Relaxed structures from a DFT study of interstitial F in CdS (P63mc)

They can include metastable forms and reference structures, such as a clean host or a free molecule. Learned potentials proposed many of the starting structures, and made any amorphous part.

A periodic cell (Cd48FS48, charge -1), relaxed in r2SCAN+rVV10:
97
Lattice="0 0 13.4722 12.4308 7.1769 0 0 14.3539 0" pbc="T T T"
Cd 4.103 2.416 0.025
Cd 6.252 5.992 0.026
Cd 0.003 9.523 0.025
Cd 4.174 9.591 0.024
Cd 2.031 13.164 0.027
Cd 8.279 16.697 0.023
Cd 2.157 6.029 0.073
Cd 6.127 13.208 0.076
Cd 10.356 20.233 0.071
S 0.002 2.39 2.522
S 8.287 9.568 2.517
S 10.363 13.15 2.508
S 4.143 2.398 2.568
S 2.093 5.99 2.604
S 6.222 5.969 2.569
S 0.009 9.565 2.567
S 4.138 9.576 2.566
S 2.064 13.146 2.57
S 6.193 13.169 2.605
S 8.277 16.739 2.566
S 10.36 20.308 2.602
Cd 10.358 8.378 3.338
Cd 8.294 11.958 3.336
Cd 12.425 11.956 3.344
Cd 2.064 1.194 3.369
Cd 4.153 4.782 3.426
Cd 2.076 8.378 3.424
Cd 6.22 8.375 3.357
Cd 0.002 11.95 3.426
Cd 4.133 11.958 3.425
Cd 10.359 15.532 3.352
Cd 6.208 15.557 3.425
Cd 8.285 19.126 3.424
S 0.005 4.785 5.88
S 6.185 8.357 5.891
S 10.359 8.374 5.875
S 8.29 11.961 5.873
S 2.099 15.531 5.9
S 10.361 15.58 5.888
S 4.13 4.782 5.957
S 8.294 4.798 5.956
S 2.063 8.361 5.955
S 4.159 11.957 5.955
S 6.223 15.537 5.957
S 12.426 19.152 5.957
Cd 0.011 2.386 6.684
Cd 8.274 9.562 6.683
Cd 10.362 13.171 6.684
Cd 2.044 5.964 6.809
Cd 6.209 5.986 6.777
Cd 10.359 6.019 6.81
Cd 4.143 9.56 6.78
Cd 6.249 13.137 6.806
Cd 2.081 13.157 6.779
Cd 4.144 16.739 6.777
Cd 8.296 16.748 6.774
Cd 12.424 16.749 6.773
S 0.103 2.341 9.193
S 8.189 9.507 9.193
S 10.368 13.276 9.194
S 1.969 5.922 9.336
S 6.183 5.954 9.31
S 10.366 6.107 9.34
S 0.006 9.614 9.306
S 4.106 9.554 9.312
S 2.113 13.134 9.312
S 6.332 13.094 9.337
S 4.182 16.729 9.309
S 8.284 16.789 9.306
Cd 4.081 4.778 10.119
Cd 8.318 4.844 10.12
Cd 2.033 8.323 10.117
Cd 6.172 8.347 10.137
Cd 4.217 11.957 10.123
Cd 2.113 15.528 10.134
Cd 6.254 15.496 10.117
Cd 10.362 15.603 10.134
Cd 12.411 19.2 10.121
Cd 10.365 8.604 10.185
Cd 8.494 11.842 10.183
Cd 12.245 11.855 10.18
F 10.362 10.766 11.06
S 2.035 1.206 12.677
S 0.114 4.841 12.727
S 4.175 4.798 12.665
S 10.36 8.248 12.732
S 2.1 8.393 12.663
S 6.247 8.389 12.68
S 0 11.918 12.667
S 4.108 11.974 12.667
S 8.175 12.024 12.729
S 10.358 15.505 12.677
S 6.178 15.57 12.664
S 8.281 19.095 12.666
Cd 8.364 9.614 13.425
Cd 12.359 9.608 13.432
Cd 10.361 13.059 13.412

A periodic cell (Cd48FS48, charge -1), relaxed in r2SCAN+rVV10:
97
Lattice="0 0 13.4722 12.4308 7.1769 0 0 14.3539 0" pbc="T T T"
Cd 0.043 2.44 0.027
Cd 10.302 5.983 0.028
Cd 8.339 9.588 0.037
Cd 2.11 13.094 0.032
Cd 6.201 13.094 0.028
Cd 10.427 13.163 0.028
Cd 4.149 16.692 0.038
Cd 8.258 16.794 0.03
Cd 12.4 16.767 0.039
Cd 2.273 6.093 0.114
Cd 6.035 6.082 0.097
Cd 4.156 9.343 0.101
F 4.173 7.184 1
S 4.153 2.414 2.581
S 6.339 5.901 2.644
S 0.035 9.55 2.581
S 8.259 9.541 2.577
S 12.406 9.543 2.572
S 4.14 9.7 2.647
S 10.338 13.134 2.573
S 2.088 13.192 2.576
S 6.237 13.192 2.572
S 8.332 16.722 2.574
S 10.406 20.311 2.571
S 1.988 5.921 2.656
Cd 4.162 4.853 3.346
Cd 6.126 8.315 3.311
Cd 2.071 1.229 3.401
Cd 2.147 8.336 3.356
Cd 10.332 8.344 3.393
Cd 0.052 11.946 3.397
Cd 8.268 11.933 3.396
Cd 12.368 11.911 3.445
Cd 10.399 15.519 3.4
Cd 6.235 15.584 3.4
Cd 4.167 12.062 3.465
Cd 8.389 19.085 3.465
S 2.067 1.196 5.947
S 4.152 4.775 5.914
S 2.078 8.371 5.921
S 6.219 8.365 5.891
S 10.37 8.357 5.939
S 0.02 11.967 5.943
S 8.29 11.963 5.942
S 6.236 15.548 5.945
S 10.366 15.532 5.946
S 12.415 11.941 5.978
S 4.156 11.991 5.993
S 8.324 19.119 5.993
Cd 2.08 5.973 6.734
Cd 6.222 5.98 6.73
Cd 4.158 9.564 6.733
Cd 8.281 9.554 6.731
Cd 0.012 9.566 6.75
Cd 12.428 9.556 6.806
Cd 10.358 13.147 6.805
Cd 2.076 13.168 6.811
Cd 6.238 13.166 6.811
Cd 4.153 16.746 6.751
Cd 8.306 16.728 6.809
Cd 10.386 20.331 6.806
S 0.014 2.404 9.341
S 2.077 5.976 9.27
S 6.223 5.974 9.267
S 10.356 5.978 9.341
S 4.154 9.567 9.269
S 8.32 9.579 9.267
S 2.089 13.142 9.345
S 6.22 13.142 9.345
S 10.384 13.154 9.34
S 4.151 16.712 9.284
S 8.288 16.752 9.343
S 12.413 16.76 9.284
Cd 4.149 4.769 10.086
Cd 2.07 8.375 10.081
Cd 6.237 8.374 10.079
Cd 0.037 4.799 10.211
Cd 8.267 4.798 10.195
Cd 10.365 8.379 10.155
Cd 4.154 11.924 10.204
Cd 0.003 11.957 10.164
Cd 8.305 11.95 10.154
Cd 2.082 15.543 10.161
Cd 6.217 15.542 10.163
Cd 10.367 15.551 10.16
S 4.146 4.669 12.592
S 1.985 8.424 12.589
S 6.324 8.423 12.583
S 0.112 4.843 12.733
S 8.193 4.838 12.72
S 10.409 8.386 12.687
S 4.155 11.839 12.727
S 8.334 11.982 12.687
S 2.073 15.499 12.693
S 6.227 15.501 12.696
S 10.326 15.566 12.692
S 12.403 19.162 12.696

A periodic cell (Cd24FS24, charge +1), relaxed in r2SCAN+rVV10:
49
Lattice="8.2872 0 -6.7361 -4.1436 7.1769 -6.7361 4.1436 7.1769 6.7361" pbc="T T T"
Cd 2.072 8.393 -10.061
Cd 4.186 4.993 -9.951
S 6.124 8.321 -7.69
S 4.167 4.791 -7.458
S 2.051 8.361 -7.527
Cd 4.132 9.589 -6.798
Cd 4.129 2.391 -6.66
Cd 8.257 2.401 -6.735
Cd 2.07 5.976 -6.695
Cd 6.252 6.012 -6.682
Cd -0.017 9.549 -6.689
Cd 6.206 13.105 -6.683
F 8.288 9.546 -5.292
S -2.053 5.932 -4.282
S 4.207 9.627 -4.265
S 8.247 2.438 -4.205
S 2.108 5.945 -4.173
S 6.239 6.001 -4.163
S 6.25 13.172 -4.162
S 4.151 2.397 -4.145
S 0.006 9.569 -4.115
S 8.281 9.576 -3.631
Cd -2.16 8.322 -3.515
Cd 2.182 8.354 -3.492
Cd 0.012 4.812 -3.35
Cd 8.33 4.812 -3.358
Cd 2.078 1.22 -3.339
Cd 4.189 4.77 -3.32
Cd 4.19 11.98 -3.327
Cd 6.027 8.291 -3.208
Cd -0.016 9.556 -1.019
S 2.15 8.352 -0.934
S -0.024 12.035 -0.947
S 2.051 1.213 -0.8
S -0.025 4.784 -0.83
S 4.162 4.764 -0.786
S 8.286 4.801 -0.837
S 4.158 11.961 -0.813
S 10.332 8.342 -0.729
S 6.182 8.384 -0.712
Cd 2.061 5.972 -0.088
Cd 2.064 13.146 -0.083
Cd 6.227 5.969 0.031
Cd 4.101 9.604 0.063
S 2.051 6.022 2.454
S 6.284 6.013 2.554
S 4.136 9.588 2.583
Cd 4.156 4.882 3.226
Cd 2.233 8.274 3.512

A periodic cell (Cd48FS48, charge +1), relaxed in r2SCAN+rVV10:
97
Lattice="0 0 13.4722 12.4308 7.1769 0 0 14.3539 0" pbc="T T T"
Cd 8.287 9.566 0.074
S 0.059 2.423 2.468
S 4.149 2.395 2.453
S 6.22 5.92 2.465
S 2.091 5.992 2.465
S 0.006 9.571 2.457
S 4.098 9.607 2.468
S 2.065 13.169 2.465
S 6.171 13.195 2.463
S 10.418 13.184 2.466
S 8.295 16.734 2.462
S 10.364 20.274 2.467
S 8.292 9.57 2.623
Cd 6.113 8.313 3.194
Cd 10.469 8.313 3.194
Cd 8.29 12.083 3.196
Cd 0.035 4.799 3.321
Cd 4.131 4.769 3.308
Cd 2.055 8.372 3.309
Cd 0.024 11.945 3.309
Cd 4.126 11.987 3.321
Cd 2.101 15.546 3.309
Cd 6.216 15.58 3.308
Cd 10.373 15.572 3.306
Cd 8.29 19.109 3.322
Cd 8.288 9.569 5.726
S 2.075 1.199 5.841
S 4.15 4.785 5.839
S 6.139 8.331 5.76
S 10.438 8.332 5.759
S 2.077 8.38 5.841
S 0 11.965 5.842
S 8.292 12.049 5.763
S 10.366 15.55 5.839
S 6.218 15.554 5.84
S 0.021 4.794 5.854
S 4.137 11.972 5.853
S 8.291 19.128 5.854
Cd 0.011 2.405 6.668
Cd 4.146 2.394 6.655
Cd 2.094 5.995 6.676
Cd 6.225 5.97 6.672
Cd 0.003 9.572 6.657
Cd 4.141 9.586 6.673
Cd 2.06 13.168 6.675
Cd 6.206 13.164 6.668
Cd 10.381 13.158 6.672
Cd 8.293 16.732 6.676
Cd 10.355 20.328 6.673
F 8.304 9.53 8.14
S 0.008 2.405 9.214
S 2.093 5.989 9.214
S 6.237 5.989 9.216
S 10.358 5.998 9.219
S 0.011 9.58 9.2
S 4.165 9.578 9.218
S 2.078 13.169 9.211
S 6.22 13.156 9.214
S 10.373 13.153 9.218
S 8.296 16.744 9.212
S 4.155 16.751 9.192
S 8.301 9.564 9.803
Cd 4.156 4.775 10.032
Cd 2.073 8.386 10.037
Cd 0.011 11.965 10.036
Cd 2.098 15.56 10.033
Cd 6.216 15.568 10.034
Cd 10.38 15.561 10.037
Cd 0.03 4.799 10.054
Cd 4.138 11.974 10.053
Cd 8.298 19.127 10.052
Cd 6.038 8.265 10.227
Cd 10.567 8.272 10.233
Cd 8.295 12.18 10.211
S 0.019 4.793 12.579
S 4.14 4.779 12.561
S 2.069 8.37 12.569
S 0.013 11.958 12.568
S 4.138 11.969 12.577
S 2.086 15.547 12.563
S 6.219 15.562 12.564
S 10.361 15.557 12.57
S 8.29 19.131 12.574
S 6.212 8.365 12.727
S 10.371 8.373 12.734
S 8.29 11.962 12.717
Cd 0.06 2.417 13.419
Cd 6.211 5.921 13.415
Cd 2.089 5.988 13.41
Cd 0.001 9.569 13.399
Cd 4.097 9.594 13.421
Cd 2.068 13.164 13.408
Cd 6.177 13.191 13.412
Cd 10.406 13.184 13.419
Cd 4.148 16.747 13.399
Cd 8.29 16.741 13.405
Cd 10.368 20.279 13.42

A periodic cell (Cd24FS24, charge +1), relaxed in r2SCAN+rVV10:
49
Lattice="8.2872 0 -6.7361 -4.1436 7.1769 -6.7361 4.1436 7.1769 6.7361" pbc="T T T"
Cd 4.142 4.783 -10.055
Cd 2.167 8.307 -10.083
S 6.218 8.343 -7.56
S 2.074 8.364 -7.559
S 4.132 4.757 -7.541
Cd 2.072 5.982 -6.752
Cd 4.142 2.383 -6.692
Cd 6.182 5.962 -6.706
Cd 0.022 9.549 -6.68
Cd 4.148 9.538 -6.735
Cd 6.196 13.081 -6.699
S 8.319 2.328 -4.249
S 4.325 2.451 -4.186
S 2.097 5.933 -4.205
S -2.105 5.992 -4.196
S 6.229 5.993 -4.183
S 0.036 9.571 -4.155
S 4.106 9.568 -4.198
S 8.248 9.597 -4.242
S 6.214 13.115 -4.182
Cd 8.209 4.66 -3.354
Cd -2.04 8.385 -3.355
Cd 6.18 8.397 -3.426
Cd 4.101 11.969 -3.423
Cd 2.428 1.132 -3.279
Cd 4.183 4.816 -3.301
Cd -0.037 4.962 -3.279
Cd 2.078 8.327 -3.342
Cd 0.015 11.97 -3.329
Cd 9.755 8.002 -3.14
S 6.281 8.339 -0.888
S 4.127 12.037 -0.888
S 2.096 1.186 -0.812
S -0.022 4.78 -0.795
S 4.122 4.761 -0.785
S 8.264 4.75 -0.824
S 10.338 8.314 -0.763
S 2.133 8.352 -0.792
S -0.009 11.936 -0.811
Cd 4.232 9.627 -0.267
Cd 0.019 9.527 -0.053
Cd 0.007 2.37 -0.049
Cd 2.064 5.963 0.033
Cd 6.197 5.965 -0.017
Cd 2.039 13.14 0.009
S 4.707 9.85 2.331
S 6.182 6.032 2.522
S 2.008 5.837 2.559
F 3.571 8.612 2.643

A periodic cell (Cd24FS24, charge +1), relaxed in HSE06:
49
Lattice="8.2872 0 -6.7361 -4.1436 7.1769 -6.7361 4.1436 7.1769 6.7361" pbc="T T T"
Cd 4.141 4.796 -10.11
S 2.001 8.3 -7.749
S 6.275 8.346 -7.668
Cd 4.126 9.553 -7.658
S 4.116 4.772 -7.592
Cd 6.199 5.954 -6.842
Cd -2.091 5.982 -6.718
Cd 2.103 6 -6.71
Cd 8.256 9.596 -6.714
F 3.708 9.714 -5.272
S 4.106 2.395 -4.258
S 6.188 5.962 -4.303
S 0.075 9.57 -4.259
S 6.22 13.096 -4.3
S 8.305 2.377 -4.183
S -2.057 5.944 -4.196
S 2.091 5.983 -4.187
S 8.315 9.576 -4.195
S 4.124 9.577 -3.675
Cd 6.161 1.142 -3.568
Cd 8.299 4.841 -3.53
Cd -1.985 8.35 -3.495
Cd 2.077 1.186 -3.353
Cd 0.024 4.76 -3.37
Cd 4.159 4.76 -3.379
Cd 6.391 8.249 -3.368
Cd 0.043 11.944 -3.381
Cd 1.888 8.244 -3.166
Cd 4.17 12.186 -3.215
S 8.261 4.847 -0.982
S 4.151 4.768 -0.854
S 6.165 8.362 -0.862
S 0.015 11.949 -0.856
S 2.07 1.185 -0.822
S 0.009 4.761 -0.834
S 10.34 8.368 -0.831
S 2.042 8.348 -0.697
S 4.153 11.974 -0.734
Cd 4.171 2.378 -0.065
Cd 10.353 5.947 -0.106
Cd 8.245 9.555 -0.052
Cd -0.01 2.371 -0.015
Cd 2.082 5.924 0.011
Cd 6.204 5.965 -0.019
Cd 4.129 9.568 0.046
S 2.131 5.981 2.53
S 6.244 5.98 2.515
S 4.164 9.558 2.557
Cd 2.101 8.367 3.37

A periodic cell (Cd24FS24, net moment 1 μB), relaxed in HSE06:
49
Lattice="8.2872 0 -6.7361 -4.1436 7.1769 -6.7361 4.1436 7.1769 6.7361" pbc="T T T"
F 5.667 10.266 -10.258
Cd 4.129 4.81 -10.072
Cd 1.874 8.183 -10.03
S 2.067 8.303 -7.553
S 4.125 4.745 -7.55
S 6.224 8.304 -7.533
Cd -0.002 9.537 -6.757
Cd 4.152 9.552 -6.818
Cd 6.166 13.103 -6.757
Cd 2.044 5.914 -6.716
Cd 6.193 5.929 -6.679
Cd 8.274 9.55 -6.749
S 7.591 2.594 -4.455
S 0.249 9.529 -4.257
S 4.219 9.585 -4.27
S 4.066 2.352 -4.201
S 2.088 5.935 -4.193
S -2.128 6.043 -4.237
S 6.185 6.034 -4.169
S 8.291 9.622 -4.22
S 6.158 13.061 -4.219
Cd 4.174 4.741 -3.37
Cd -0.048 4.832 -3.415
Cd 8.313 4.873 -3.354
Cd 2.258 8.314 -3.387
Cd 6.25 8.418 -3.364
Cd 4.042 11.932 -3.383
Cd -1.702 8.307 -3.279
S -0.042 4.789 -0.887
S 10.283 8.307 -0.889
S 2.059 8.362 -0.864
S -0.057 11.926 -0.873
S 2.041 1.185 -0.823
S 4.115 4.747 -0.841
S 8.214 4.776 -0.828
S 6.17 8.354 -0.832
S 4.097 11.95 -0.843
Cd -0.065 2.363 -0.156
Cd 2.04 5.961 -0.06
Cd 2.004 13.124 -0.051
Cd 6.157 5.967 0.028
Cd 8.25 9.519 -0.004
Cd 4.108 9.557 -0.01
S 2.055 6.064 2.463
S 4.115 9.614 2.521
S 6.121 5.961 2.559
Cd 3.988 4.695 3.319
Cd 2.052 8.408 3.32
Cd 6.127 8.35 3.366

A periodic cell (Cd24FS24, charge -1), relaxed in HSE06:
49
Lattice="8.2872 0 -6.7361 -4.1436 7.1769 -6.7361 4.1436 7.1769 6.7361" pbc="T T T"
F 4.14 7.172 -12.547
Cd 4.144 4.857 -10.125
Cd 6.177 8.34 -10.118
Cd 2.143 8.357 -10.12
S 4.107 4.815 -7.565
S 6.192 8.32 -7.562
S 2.116 8.374 -7.563
Cd 8.292 2.168 -6.657
Cd 6.238 5.921 -6.743
Cd 2.007 5.971 -6.744
Cd -2.268 6.069 -6.656
Cd 4.168 9.615 -6.743
Cd 6.382 13.266 -6.648
S 4.202 2.397 -4.23
S 2.095 5.952 -4.194
S 6.25 6.016 -4.193
S -0.018 9.537 -4.229
S 4.117 9.582 -4.193
S 8.278 9.62 -4.23
S 8.307 2.498 -4.112
S -1.979 5.929 -4.11
S 6.126 13.121 -4.104
Cd 4.198 4.782 -3.386
Cd 2.054 8.349 -3.389
Cd 6.217 8.42 -3.387
Cd 0.064 4.728 -3.285
Cd 8.328 4.866 -3.286
Cd 4.067 11.952 -3.28
S 2.165 1.233 -0.912
S 10.266 8.423 -0.913
S -0.022 11.854 -0.913
S 0.003 4.657 -0.762
S 4.181 4.8 -0.846
S 8.378 4.849 -0.762
S 2.059 8.319 -0.848
S 6.168 8.395 -0.846
S 4.026 12.003 -0.757
Cd 4.193 2.401 -0.032
Cd 2.054 5.917 -0.025
Cd 6.262 5.995 -0.022
Cd -0.021 9.512 -0.033
Cd 4.09 9.594 -0.022
Cd 8.242 9.6 -0.032
S 2.085 6.021 2.507
S 6.192 5.975 2.511
S 4.18 9.555 2.51
Cd 4.122 4.761 3.318
Cd 2.071 8.422 3.319
Cd 6.271 8.37 3.319

A periodic cell (Cd24FS24, charge +1), relaxed in DD-RSH-CAM:
49
Lattice="8.2872 0 -6.7361 -4.1436 7.1769 -6.7361 4.1436 7.1769 6.7361" pbc="T T T"
Cd 4.138 4.796 -10.111
S 1.992 8.294 -7.747
S 6.272 8.349 -7.658
S 4.115 4.77 -7.592
Cd 4.115 9.555 -7.641
Cd 6.201 5.952 -6.846
Cd 8.279 2.372 -6.735
Cd -2.086 5.98 -6.718
Cd 2.102 5.994 -6.709
Cd 8.261 9.596 -6.715
F 3.74 9.703 -5.283
S 4.099 2.394 -4.259
S 6.183 5.958 -4.308
S 0.077 9.573 -4.259
S 6.218 13.093 -4.305
S 8.303 2.375 -4.166
S -2.056 5.943 -4.193
S 2.09 5.982 -4.186
S 8.318 9.576 -4.195
S 4.124 9.579 -3.721
Cd 6.155 1.14 -3.57
Cd 8.295 4.842 -3.526
Cd -1.983 8.35 -3.488
Cd 0.023 4.759 -3.365
Cd 4.155 4.759 -3.379
Cd 6.388 8.248 -3.38
Cd 0.042 11.946 -3.382
Cd 2.075 1.187 -3.347
Cd 1.898 8.251 -3.173
Cd 4.166 12.181 -3.222
S 8.259 4.853 -0.976
S 4.154 4.769 -0.854
S 6.162 8.365 -0.871
S 0.019 11.949 -0.857
S 2.067 1.186 -0.814
S 0.014 4.758 -0.827
S 10.342 8.371 -0.824
S 2.045 8.349 -0.7
S 4.153 11.969 -0.737
Cd 4.169 2.38 -0.065
Cd 10.357 5.949 -0.109
Cd 8.241 9.553 -0.056
Cd 2.087 5.928 0.012
Cd 6.202 5.975 -0.02
Cd 4.131 9.567 0.05
S 2.129 5.983 2.532
S 6.242 5.982 2.513
S 4.163 9.558 2.56
Cd 2.101 8.368 3.376

A periodic cell (Cd24FS24, net moment 1 μB), relaxed in DD-RSH-CAM:
49
Lattice="8.2872 0 -6.7361 -4.1436 7.1769 -6.7361 4.1436 7.1769 6.7361" pbc="T T T"
Cd 4.127 4.817 -10.086
Cd 1.877 8.214 -10.063
F 5.609 10.261 -9.908
S 4.133 4.753 -7.557
S 2.095 8.334 -7.582
S 6.246 8.278 -7.467
Cd 4.181 9.565 -6.797
Cd 2.055 5.944 -6.746
Cd 6.206 5.897 -6.663
Cd 8.288 9.564 -6.725
S 7.647 2.563 -4.53
S 0.178 9.521 -4.28
S 4.064 2.359 -4.23
S 2.085 5.946 -4.219
S 6.205 5.982 -4.15
S -2.143 6.068 -4.239
S 4.201 9.564 -4.246
S 8.286 9.616 -4.197
S 6.153 13.073 -4.216
Cd -0.055 4.846 -3.454
Cd 4.153 4.744 -3.381
Cd 2.199 8.328 -3.391
Cd 6.244 8.372 -3.376
Cd 4.045 11.924 -3.385
Cd 8.331 4.816 -3.32
Cd -1.772 8.333 -3.228
S 2.073 1.185 -0.875
S -0.031 4.799 -0.923
S 4.106 4.754 -0.852
S 10.301 8.319 -0.899
S 2.062 8.374 -0.861
S -0.048 11.936 -0.858
S 8.212 4.793 -0.793
S 6.177 8.347 -0.835
S 4.104 11.963 -0.839
Cd -0.025 2.375 -0.263
Cd 4.159 2.366 -0.054
Cd 2.039 5.972 -0.068
Cd 10.318 5.943 -0.018
Cd 6.144 5.966 0.035
Cd 8.256 9.528 -0.032
Cd 4.125 9.566 -0.021
Cd 2.012 13.148 -0.05
S 2.044 6.037 2.452
S 4.112 9.613 2.517
S 6.104 5.932 2.563
Cd 3.966 4.675 3.335
Cd 6.137 8.329 3.315
Cd 2.052 8.39 3.306

A periodic cell (Cd24FS24, charge -1), relaxed in DD-RSH-CAM:
49
Lattice="8.2872 0 -6.7361 -4.1436 7.1769 -6.7361 4.1436 7.1769 6.7361" pbc="T T T"
F 4.141 7.173 -12.551
Cd 4.143 4.86 -10.129
Cd 6.173 8.338 -10.125
Cd 2.146 8.353 -10.126
S 4.103 4.819 -7.568
S 6.192 8.316 -7.564
S 2.12 8.378 -7.565
Cd 6.239 5.916 -6.744
Cd 2.003 5.977 -6.745
Cd 4.173 9.618 -6.744
Cd 8.29 2.154 -6.648
Cd -2.281 6.082 -6.648
Cd 6.401 13.272 -6.641
S 4.203 2.395 -4.231
S 2.096 5.952 -4.193
S 6.247 6.017 -4.192
S -0.019 9.535 -4.231
S 4.116 9.577 -4.191
S 8.275 9.621 -4.232
S 8.308 2.506 -4.103
S -1.973 5.924 -4.103
S 6.118 13.116 -4.096
Cd 4.193 4.781 -3.386
Cd 2.053 8.35 -3.388
Cd 6.217 8.417 -3.386
Cd 0.066 4.725 -3.282
Cd 8.327 4.872 -3.282
Cd 4.062 11.948 -3.277
S 2.164 1.237 -0.918
S 10.265 8.424 -0.918
S -0.017 11.852 -0.918
S 0.006 4.645 -0.756
S 4.184 4.799 -0.846
S 8.389 4.856 -0.756
S 2.059 8.318 -0.847
S 6.17 8.397 -0.845
S 4.016 12.009 -0.752
Cd 4.192 2.399 -0.033
Cd 2.055 5.915 -0.025
Cd 6.265 5.996 -0.024
Cd -0.021 9.513 -0.034
Cd 4.09 9.597 -0.023
Cd 8.245 9.602 -0.033
S 2.085 6.02 2.505
S 6.192 5.974 2.508
S 4.178 9.555 2.508
Cd 4.122 4.76 3.314
Cd 2.069 8.419 3.314
Cd 6.268 8.37 3.313
